Relaxed structures: Ba2CdB2O6

Films of Ba2CdB2O6 with (100) faces were cut to different thicknesses. Each has the bulk's composition, and bare surfaces. The in-plane lattice was held at the bulk's, and all atoms relaxed.

Ba2CdB2O6 (C2/m), relaxed in HSE06:
{"group": "C2/m", "cell": {"a": 9.696, "b": 5.353, "c": 6.626, "beta": 118.52}, "sites": [["B", "4i", 0.0579, 0.5, 0.761], ["Ba", "4i", 0.209, 0, 0.6893], ["Cd", "2a", 0, 0, 0], ["O", "4i", 0.2158, 0.5, 0.8318], ["O", "8j", 0.024, 0.2776, 0.2737]]}

Ba2CdB2O6 (C2/m), relaxed in PBEsol:
{"group": "C2/m", "cell": {"a": 9.651, "b": 5.335, "c": 6.521, "beta": 118.71}, "sites": [["B", "4i", 0.0578, 0.5, 0.7578], ["Ba", "4i", 0.2097, 0, 0.6892], ["Cd", "2a", 0, 0, 0], ["O", "4i", 0.2176, 0.5, 0.8308], ["O", "8j", 0.0253, 0.2759, 0.2784]]}

Ba2CdB2O6 (C2/m), relaxed in r2SCAN+D3(BJ)+SOC:
{"group": "C2/m", "cell": {"a": 9.662, "b": 5.366, "c": 6.514, "beta": 118.68}, "sites": [["B", "4i", 0.0609, 0.5, 0.7579], ["Ba", "4i", 0.2111, 0, 0.6863], ["Cd", "2a", 0, 0, 0], ["O", "4i", 0.2192, 0.5, 0.8254], ["O", "8j", 0.021, 0.2779, 0.2748]]}

The (100) surface of Ba2CdB2O6 (C2/m), 4.2 Å film, relaxed in HSE06:
11
Lattice="5.3524 0 0 0 6.6262 0 0 0 16.6836" pbc="T T F"
O 0 0.088 6.411
Ba 2.676 0.848 6.635
B 0 6.18 7.658
Cd 2.676 4.27 8.342
O 1.242 5.964 8.304
O 4.11 5.964 8.304
O 1.242 2.576 8.379
O 4.11 2.576 8.379
B 0 2.36 9.026
Ba 2.676 1.066 10.049
O 0 1.826 10.272

The (100) surface of Ba2CdB2O6 (C2/m), 4.2 Å film, relaxed in PBEsol:
11
Lattice="5.3346 0 0 0 6.5206 0 0 0 16.6836" pbc="T T F"
O 0 0.115 6.428
Ba 2.667 0.857 6.644
B 0 6.103 7.678
O 1.248 2.513 8.35
O 4.087 2.513 8.35
Cd 2.667 4.202 8.342
O 1.248 5.891 8.334
O 4.087 5.891 8.334
B 0 2.301 9.005
Ba 2.667 1.026 10.04
O 0 1.768 10.256

The (100) surface of Ba2CdB2O6 (C2/m), 4.2 Å film, relaxed in r2SCAN:
11
Lattice="5.3746 0 0 0 6.5648 0 0 0 16.6836" pbc="T T F"
O 0 0.077 6.428
Ba 2.687 0.853 6.628
B 0 6.122 7.682
O 1.244 2.545 8.346
O 4.13 2.545 8.346
Cd 2.687 4.231 8.342
O 1.244 5.916 8.338
O 4.13 5.916 8.338
B 0 2.339 9.001
Ba 2.687 1.043 10.056
O 0 1.82 10.256

The (100) surface of Ba2CdB2O6 (C2/m), 4.2 Å film, relaxed in r2SCAN+D3(BJ)+SOC:
11
Lattice="5.3662 0 0 0 6.5146 0 0 0 16.6836" pbc="T T F"
O 0 0.062 6.425
Ba 2.683 0.849 6.624
B 0 6.074 7.685
O 1.242 2.521 8.339
O 4.124 2.521 8.339
Cd 2.683 4.198 8.342
O 1.242 5.875 8.345
O 4.124 5.875 8.345
B 0 2.323 8.998
Ba 2.683 1.032 10.06
O 0 1.819 10.259

The (100) surface of Ba2CdB2O6 (C2/m), 8.5 Å film, relaxed in HSE06:
22
Lattice="5.3524 0 0 0 6.6262 0 0 0 20.9157" pbc="T T F"
O 0 6.547 6.456
Ba 2.676 0.755 6.678
B 0 6.096 7.717
O 1.222 2.511 8.149
O 4.131 2.511 8.149
O 1.205 5.901 8.435
O 4.147 5.901 8.435
Cd 2.676 4.189 8.476
B 0 2.373 8.78
O 0 2.085 10.146
Ba 2.676 1.204 10.18
Ba 0 4.98 10.736
O 2.676 4.099 10.77
B 2.676 3.811 12.136
Cd 0 1.995 12.44
O 1.471 0.283 12.481
O 3.882 0.283 12.481
O 1.454 3.673 12.767
O 3.898 3.673 12.767
B 2.676 0.088 13.198
Ba 0 5.429 14.238
O 2.676 6.263 14.46

The (100) surface of Ba2CdB2O6 (C2/m), 8.5 Å film, relaxed in PBEsol:
22
Lattice="5.3346 0 0 0 6.5206 0 0 0 20.9157" pbc="T T F"
O 0 6.487 6.474
Ba 2.667 0.769 6.689
B 0 6.047 7.744
O 1.227 2.488 8.132
O 4.108 2.488 8.132
Cd 2.667 4.151 8.498
O 1.211 5.859 8.472
O 4.123 5.859 8.472
B 0 2.349 8.77
O 0 2.056 10.141
Ba 2.667 1.184 10.17
Ba 0 4.901 10.745
O 2.667 4.029 10.775
B 2.667 3.736 12.146
O 1.456 0.227 12.443
O 3.879 0.227 12.443
Cd 0 1.935 12.418
O 1.44 3.598 12.783
O 3.894 3.598 12.783
B 2.667 0.039 13.171
Ba 0 5.317 14.227
O 2.667 6.119 14.442

The (100) surface of Ba2CdB2O6 (C2/m), 8.5 Å film, relaxed in r2SCAN:
22
Lattice="5.3746 0 0 0 6.5648 0 0 0 20.9157" pbc="T T F"
O 0 6.514 6.449
Ba 2.687 0.778 6.657
B 0 6.069 7.715
O 1.224 2.509 8.146
O 4.151 2.509 8.146
O 1.209 5.878 8.437
O 4.165 5.878 8.437
Cd 2.687 4.174 8.485
B 0 2.359 8.777
O 0 2.045 10.142
Ba 2.687 1.176 10.175
Ba 0 4.95 10.741
O 2.687 4.081 10.774
B 2.687 3.767 12.139
Cd 0 1.952 12.431
O 1.478 0.248 12.479
O 3.896 0.248 12.479
O 1.464 3.618 12.77
O 3.911 3.618 12.77
B 2.687 0.058 13.201
Ba 0 5.349 14.259
O 2.687 6.178 14.467

The (100) surface of Ba2CdB2O6 (C2/m), 8.5 Å film, relaxed in r2SCAN+D3(BJ)+SOC:
22
Lattice="5.3662 0 0 0 6.5146 0 0 0 20.9157" pbc="T T F"
O 0 6.454 6.444
Ba 2.683 0.772 6.652
B 0 6.022 7.714
O 1.222 2.486 8.145
O 4.144 2.486 8.145
O 1.207 5.838 8.439
O 4.159 5.838 8.439
Cd 2.683 4.143 8.49
B 0 2.336 8.777
O 0 2.02 10.141
Ba 2.683 1.156 10.172
Ba 0 4.923 10.744
O 2.683 4.06 10.775
B 2.683 3.744 12.138
Cd 0 1.937 12.426
O 1.476 0.241 12.477
O 3.891 0.241 12.477
O 1.461 3.594 12.77
O 3.905 3.594 12.77
B 2.683 0.058 13.202
Ba 0 5.308 14.264
O 2.683 6.14 14.471

The (100) surface of Ba2CdB2O6 (C2/m), 12.7 Å film, relaxed in HSE06:
33
Lattice="5.3524 0 0 0 6.6262 0 0 0 25.1478" pbc="T T F"
O 0 6.536 6.444
Ba 2.676 0.747 6.66
B 0 6.087 7.708
O 1.22 2.504 8.142
O 4.132 2.504 8.142
Cd 2.676 4.185 8.448
O 1.206 5.893 8.424
O 4.147 5.893 8.424
B 0 2.378 8.788
Ba 2.676 1.2 10.122
O 0 2.122 10.158
O 2.676 4.086 10.754
Ba 0 4.952 10.757
B 2.676 3.789 12.092
O 1.484 0.204 12.371
O 3.869 0.204 12.371
Cd 0 1.914 12.574
O 1.484 3.624 12.777
O 3.869 3.624 12.777
B 2.676 0.039 13.056
Ba 0 5.502 14.391
O 2.676 6.368 14.394
O 0 1.706 14.99
Ba 2.676 2.628 15.026
B 0 1.45 16.359
O 1.206 4.562 16.724
O 4.147 4.562 16.724
Cd 2.676 6.269 16.7
O 1.22 1.324 17.006
O 4.132 1.324 17.006
B 0 4.367 17.44
Ba 2.676 3.081 18.488
O 0 3.918 18.703

The (100) surface of Ba2CdB2O6 (C2/m), 12.7 Å film, relaxed in PBEsol:
33
Lattice="5.3346 0 0 0 6.5206 0 0 0 25.1478" pbc="T T F"
O 0 6.497 6.468
Ba 2.667 0.781 6.684
B 0 6.055 7.738
O 1.224 2.495 8.146
O 4.11 2.495 8.146
Cd 2.667 4.163 8.473
O 1.211 5.866 8.466
O 4.124 5.866 8.466
B 0 2.366 8.799
Ba 2.667 1.2 10.134
O 0 2.103 10.174
O 2.667 4.043 10.758
Ba 0 4.893 10.765
B 2.667 3.748 12.103
O 1.469 0.181 12.354
O 3.866 0.181 12.354
Cd 0 1.883 12.574
O 1.469 3.586 12.794
O 3.866 3.586 12.794
B 2.667 0.019 13.045
Ba 0 5.395 14.382
O 2.667 6.244 14.39
O 0 1.664 14.974
Ba 2.667 2.567 15.014
B 0 1.401 16.349
O 1.211 4.422 16.682
O 4.124 4.422 16.682
Cd 2.667 6.124 16.675
O 1.224 1.272 17.002
O 4.11 1.272 17.002
B 0 4.233 17.409
Ba 2.667 2.986 18.464
O 0 3.791 18.68

The (100) surface of Ba2CdB2O6 (C2/m), 12.7 Å film, relaxed in r2SCAN:
33
Lattice="5.3746 0 0 0 6.5648 0 0 0 25.1478" pbc="T T F"
O 0 6.519 6.432
Ba 2.687 0.786 6.641
B 0 6.075 7.699
O 1.222 2.514 8.147
O 4.153 2.514 8.147
Cd 2.687 4.184 8.449
O 1.209 5.884 8.421
O 4.166 5.884 8.421
B 0 2.374 8.794
Ba 2.687 1.189 10.127
O 0 2.089 10.163
O 2.687 4.094 10.744
Ba 0 4.937 10.75
B 2.687 3.773 12.081
O 1.491 0.194 12.384
O 3.883 0.194 12.384
Cd 0 1.896 12.574
O 1.491 3.598 12.763
O 3.883 3.598 12.763
B 2.687 0.019 13.067
Ba 0 5.421 14.397
O 2.687 6.264 14.404
O 0 1.703 14.985
Ba 2.687 2.603 15.021
B 0 1.419 16.354
O 1.209 4.473 16.727
O 4.166 4.473 16.727
Cd 2.687 6.173 16.699
O 1.222 1.279 17.001
O 4.153 1.279 17.001
B 0 4.283 17.448
Ba 2.687 3.006 18.507
O 0 3.838 18.716

The (100) surface of Ba2CdB2O6 (C2/m), 12.7 Å film, relaxed in r2SCAN+D3(BJ)+SOC:
33
Lattice="5.3662 0 0 0 6.5146 0 0 0 25.1478" pbc="T T F"
O 0 6.463 6.431
Ba 2.683 0.784 6.641
B 0 6.03 7.702
O 1.22 2.49 8.154
O 4.146 2.49 8.154
O 1.207 5.846 8.426
O 4.159 5.846 8.426
Cd 2.683 4.154 8.456
B 0 2.35 8.801
Ba 2.683 1.169 10.132
O 0 2.062 10.169
O 2.683 4.075 10.743
Ba 0 4.909 10.752
B 2.683 3.751 12.078
O 1.488 0.187 12.387
O 3.878 0.187 12.387
Cd 0 1.882 12.574
O 1.488 3.576 12.76
O 3.878 3.576 12.76
B 2.683 0.012 13.069
Ba 0 5.37 14.395
O 2.683 6.203 14.405
O 0 1.701 14.978
Ba 2.683 2.594 15.016
B 0 1.414 16.347
O 1.207 4.433 16.722
O 4.159 4.433 16.722
Cd 2.683 6.125 16.691
O 1.22 1.273 16.994
O 4.146 1.273 16.994
B 0 4.249 17.446
Ba 2.683 2.979 18.506
O 0 3.816 18.716
